Relaxed structures: Hf4ZnC2Sb

In Hf4ZnC2Sb, one Hf atom in 16 (site 1 of 2) was replaced by Nb or Ta. All runs used one cell of 32 atoms, in which the atoms and the lattice relaxed.

Hf4ZnC2Sb (P-6m2), relaxed in SOGGA (VASP):
{"group": "P-6m2", "cell": {"a": 3.286, "c": 13.916}, "sites": [["C", "2i", "2/3", "1/3", 0.2475], ["Hf", "2g", 0, 0, 0.3353], ["Hf", "2h", "1/3", "2/3", 0.1595], ["Sb", "1d", "1/3", "2/3", 0.5], ["Zn", "1a", 0, 0, 0]]}

Nb substituting for Hf (site 1 of 2) in Hf4ZnC2Sb (P-6m2), 1 in 16, relaxed in r2SCAN (VASP):
{"group": "P3m1", "cell": {"a": 6.636, "c": 13.947}, "sites": [["C", "1c", "2/3", "1/3", 0.2483], ["C", "1c", "2/3", "1/3", 0.7519], ["C", "3d", 0.1665, 0.3331, 0.7513], ["C", "3d", 0.1672, 0.3343, 0.2492], ["Hf", "1a", 0, 0, 0.162], ["Hf", "1a", 0, 0, 0.8398], ["Hf", "1b", "1/3", "2/3", 0.6646], ["Hf", "3d", 0.0023, 0.5012, 0.1606], ["Hf", "3d", 0.3336, 0.1668, 0.6635], ["Hf", "3d", 0.3343, 0.1672, 0.3364], ["Hf", "3d", 0.5003, 0.0006, 0.8399], ["Nb", "1b", "1/3", "2/3", 0.3331], ["Sb", "1a", 0, 0, 0.5003], ["Sb", "3d", 0.0035, 0.5017, 0.4985], ["Zn", "1b", "1/3", "2/3", 0.9997], ["Zn", "3d", 0.3327, 0.1663, 0.0007]]}

Nb substituting for Hf (site 1 of 2) in Hf4ZnC2Sb (P-6m2), 1 in 16, relaxed in PBEsol (VASP):
{"group": "P3m1", "cell": {"a": 6.582, "c": 13.888}, "sites": [["C", "1c", "2/3", "1/3", 0.2475], ["C", "1c", "2/3", "1/3", 0.7525], ["C", "3d", 0.1666, 0.3331, 0.752], ["C", "3d", 0.1678, 0.3356, 0.2487], ["Hf", "1a", 0, 0, 0.1619], ["Hf", "1a", 0, 0, 0.8402], ["Hf", "1b", "1/3", "2/3", 0.6647], ["Hf", "3d", 0.0017, 0.5008, 0.16], ["Hf", "3d", 0.3336, 0.1668, 0.6636], ["Hf", "3d", 0.3343, 0.1672, 0.3364], ["Hf", "3d", 0.5002, 0.0004, 0.8404], ["Nb", "1b", "1/3", "2/3", 0.333], ["Sb", "1a", 0, 0, 0.5002], ["Sb", "3d", 0.0035, 0.5017, 0.4984], ["Zn", "1b", "1/3", "2/3", 0.9997], ["Zn", "3d", 0.3316, 0.1658, 0.0006]]}

Nb substituting for Hf (site 1 of 2) in Hf4ZnC2Sb (P-6m2), 1 in 16, relaxed in SOGGA (VASP):
{"group": "P3m1", "cell": {"a": 6.558, "c": 13.889}, "sites": [["C", "1c", "2/3", "1/3", 0.2475], ["C", "1c", "2/3", "1/3", 0.7524], ["C", "3d", 0.1666, 0.3331, 0.752], ["C", "3d", 0.1679, 0.3358, 0.2488], ["Hf", "1a", 0, 0, 0.1619], ["Hf", "1a", 0, 0, 0.8401], ["Hf", "1b", "1/3", "2/3", 0.6644], ["Hf", "3d", 0.0015, 0.5008, 0.16], ["Hf", "3d", 0.3336, 0.1668, 0.6633], ["Hf", "3d", 0.3344, 0.1672, 0.3367], ["Hf", "3d", 0.5002, 0.0004, 0.8403], ["Nb", "1b", "1/3", "2/3", 0.3333], ["Sb", "1a", 0, 0, 0.5002], ["Sb", "3d", 0.0036, 0.5018, 0.4984], ["Zn", "1b", "1/3", "2/3", 0.9997], ["Zn", "3d", 0.3315, 0.1657, 0.0006]]}

Ta substituting for Hf (site 1 of 2) in Hf4ZnC2Sb (P-6m2), 1 in 16, relaxed in r2SCAN (VASP):
{"group": "P3m1", "cell": {"a": 6.636, "c": 13.936}, "sites": [["C", "1c", "2/3", "1/3", 0.2483], ["C", "1c", "2/3", "1/3", 0.7521], ["C", "3d", 0.1666, 0.3332, 0.7511], ["C", "3d", 0.1689, 0.3378, 0.2501], ["Hf", "1a", 0, 0, 0.1637], ["Hf", "1a", 0, 0, 0.8392], ["Hf", "1b", "1/3", "2/3", 0.6644], ["Hf", "3d", 0.0009, 0.5004, 0.1601], ["Hf", "3d", 0.3338, 0.1669, 0.6634], ["Hf", "3d", 0.3348, 0.1674, 0.3368], ["Hf", "3d", 0.5001, 0.0002, 0.84], ["Sb", "1a", 0, 0, 0.5003], ["Sb", "3d", 0.0039, 0.5019, 0.4982], ["Ta", "1b", "1/3", "2/3", 0.3316], ["Zn", "1b", "1/3", "2/3", 0.9997], ["Zn", "3d", 0.3259, 0.163, 0.0007]]}

Ta substituting for Hf (site 1 of 2) in Hf4ZnC2Sb (P-6m2), 1 in 16, relaxed in PBEsol (VASP):
{"group": "P3m1", "cell": {"a": 6.583, "c": 13.879}, "sites": [["C", "1c", "2/3", "1/3", 0.2475], ["C", "1c", "2/3", "1/3", 0.7526], ["C", "3d", 0.1666, 0.3332, 0.7519], ["C", "3d", 0.169, 0.338, 0.2494], ["Hf", "1a", 0, 0, 0.163], ["Hf", "1a", 0, 0, 0.8398], ["Hf", "1b", "1/3", "2/3", 0.6645], ["Hf", "3d", 0.0006, 0.5003, 0.1596], ["Hf", "3d", 0.3337, 0.1668, 0.6635], ["Hf", "3d", 0.3348, 0.1674, 0.3367], ["Hf", "3d", 0.5001, 0.0003, 0.8404], ["Sb", "1a", 0, 0, 0.5001], ["Sb", "3d", 0.0037, 0.5019, 0.4982], ["Ta", "1b", "1/3", "2/3", 0.3317], ["Zn", "1b", "1/3", "2/3", 0.9997], ["Zn", "3d", 0.3274, 0.1637, 0.0007]]}

Ta substituting for Hf (site 1 of 2) in Hf4ZnC2Sb (P-6m2), 1 in 16, relaxed in SOGGA (VASP):
{"group": "P3m1", "cell": {"a": 6.559, "c": 13.879}, "sites": [["C", "1c", "2/3", "1/3", 0.2475], ["C", "1c", "2/3", "1/3", 0.7526], ["C", "3d", 0.1666, 0.3333, 0.7518], ["C", "3d", 0.169, 0.3381, 0.2494], ["Hf", "1a", 0, 0, 0.1632], ["Hf", "1a", 0, 0, 0.8396], ["Hf", "1b", "1/3", "2/3", 0.6642], ["Hf", "3d", 0.0005, 0.5003, 0.1596], ["Hf", "3d", 0.3337, 0.1668, 0.6632], ["Hf", "3d", 0.3348, 0.1674, 0.337], ["Hf", "3d", 0.5001, 0.0002, 0.8404], ["Sb", "1a", 0, 0, 0.5001], ["Sb", "3d", 0.0037, 0.5019, 0.4982], ["Ta", "1b", "1/3", "2/3", 0.3321], ["Zn", "1b", "1/3", "2/3", 0.9997], ["Zn", "3d", 0.3262, 0.1631, 0.0007]]}
